Crystal record: Si3Sb4 (P63/m)

This crystal was built from Si3N4 (P63/m) by replacing N by Sb.

How was it computed?
Structure relaxed by PBE in the program GPAW. Relaxed separately: the machine-learned potential PET-OMat-S.

Computing times, on virtual CPUs of a shared server
Method | k-points | One run
PBE (GPAW) | 4×4×9 | 5.6 min on 8 CPUs
PET-OMat-S | n/a | under 1 s on 1 CPU
One run is the wall time to compute the 14-atom cell from scratch, at fixed geometry with those k-points, plus any analysis of its bands, orbitals and charges, which differs between methods.

A machine-learned potential finds that this structure, once disturbed, distorts and gains at least 19 meV per atom. The density of states is a broadened average over interpolated bands, and can be 20% or more from the value at the Fermi level itself.

Where are the atoms?
The crystal is hexagonal (P63/m). Its primitive cell in POSCAR format:
Si3Sb4
1.0
11.0259 0 0
-5.5129 9.5487 0
0 0 4.3627
Sb Si
8 6
Direct
0.3333 0.6667 0.75
0.6667 0.3333 0.25
0.9517 0.5958 0.75
0.356 0.9517 0.25
0.5958 0.644 0.25
0.4042 0.356 0.75
0.0483 0.4042 0.25
0.644 0.0483 0.75
0.2097 0.8178 0.75
0.3919 0.2097 0.25
0.8178 0.6081 0.25
0.1822 0.3919 0.75
0.6081 0.7903 0.75
0.7903 0.1822 0.25

What does the calculation predict?
Formation energy (eV/atom): PBE gives 0.374, PET-OMat-S gives 0.385
Volume per atom (Å³): PBE gives 32.81, PET-OMat-S gives 32.97
Bulk modulus (GPa): PET-OMat-S gives 34
Density of states within 0.4 eV of E_F (states/eV per atom): PBE gives 0.33

It has no band gap in PBE, and the states at the Fermi level are mainly Sb p.

What is known of its stability?
At 0 K, PET-OMat-S finds it unstable, with imaginary vibration at the zone centre (down to 54i cm⁻¹). In PBE it is unstable against its elements.